Relaxed structures: HfZr7Si8

In HfZr7Si8, every Hf atom was replaced by Ti, La, Ta or Pt. Each began in the structure of HfZr7Si8, and the atoms and the lattice relaxed within its symmetry.

Zr7TiSi8 (Cm), relaxed in PBEsol (VASP):
{"group": "Cm", "cell": {"a": 10.497, "b": 7.513, "c": 6.897, "beta": 90.25}, "sites": [["Si", "2a", 0.1929, 0.5, 0.0421], ["Si", "2a", 0.1935, 0, 0.0395], ["Si", "2a", 0.3025, 0, 0.5453], ["Si", "2a", 0.3081, 0.5, 0.5435], ["Si", "4b", 0.0556, 0.2464, 0.952], ["Si", "4b", 0.4461, 0.253, 0.4622], ["Ti", "2a", 0.0619, 0, 0.6764], ["Zr", "2a", 0.0629, 0.5, 0.6753], ["Zr", "2a", 0.4375, 0.5, 0.1755], ["Zr", "2a", 0.4382, 0, 0.1764], ["Zr", "4b", 0.1878, 0.2493, 0.3248], ["Zr", "4b", 0.3118, 0.2504, 0.824]]}

LaZr7Si8 (Cm), relaxed in PBEsol (VASP):
{"group": "Cm", "cell": {"a": 10.755, "b": 7.602, "c": 7.116, "beta": 90.78}, "sites": [["La", "2a", 0.3131, 0, 0.3255], ["Si", "2a", 0.0493, 0, 0.4594], ["Si", "2a", 0.0639, 0.5, 0.4647], ["Si", "2a", 0.4454, 0, 0.9508], ["Si", "2a", 0.4459, 0.5, 0.9561], ["Si", "4b", 0.1919, 0.2541, 0.5503], ["Si", "4b", 0.307, 0.2564, 0.0328], ["Zr", "2a", 0.1856, 0, 0.8239], ["Zr", "2a", 0.1859, 0.5, 0.8242], ["Zr", "2a", 0.3105, 0.5, 0.3238], ["Zr", "4b", 0.0635, 0.2513, 0.1733], ["Zr", "4b", 0.4378, 0.2525, 0.6795]]}

Zr7TaSi8 (Cm), relaxed in PBEsol (VASP):
{"group": "Cm", "cell": {"a": 10.486, "b": 7.536, "c": 6.871, "beta": 90.31}, "sites": [["Si", "2a", 0.1933, 0.5, 0.0422], ["Si", "2a", 0.1938, 0, 0.0403], ["Si", "2a", 0.303, 0, 0.5459], ["Si", "2a", 0.308, 0.5, 0.5434], ["Si", "4b", 0.0558, 0.2472, 0.9532], ["Si", "4b", 0.4449, 0.2518, 0.4604], ["Ta", "2a", 0.0621, 0, 0.6759], ["Zr", "2a", 0.0627, 0.5, 0.6758], ["Zr", "2a", 0.4381, 0.5, 0.1756], ["Zr", "2a", 0.4383, 0, 0.1762], ["Zr", "4b", 0.1877, 0.2491, 0.3255], ["Zr", "4b", 0.3118, 0.2506, 0.8232]]}

Zr7PtSi8 (Cm), unstable to distortion according to a learned potential, relaxed in PBEsol (VASP):
{"group": "Cm", "cell": {"a": 10.531, "b": 7.474, "c": 6.966, "beta": 91.21}, "sites": [["Pt", "2a", 0.3428, 0, 0.2876], ["Si", "2a", 0.0468, 0, 0.4609], ["Si", "2a", 0.0543, 0.5, 0.4597], ["Si", "2a", 0.4386, 0.5, 0.9612], ["Si", "2a", 0.4466, 0, 0.9585], ["Si", "4b", 0.1937, 0.2409, 0.5373], ["Si", "4b", 0.3071, 0.2493, 0.0476], ["Zr", "2a", 0.1783, 0, 0.8324], ["Zr", "2a", 0.1839, 0.5, 0.8221], ["Zr", "2a", 0.3071, 0.5, 0.327], ["Zr", "4b", 0.0653, 0.2443, 0.1797], ["Zr", "4b", 0.4347, 0.2476, 0.6808]]}
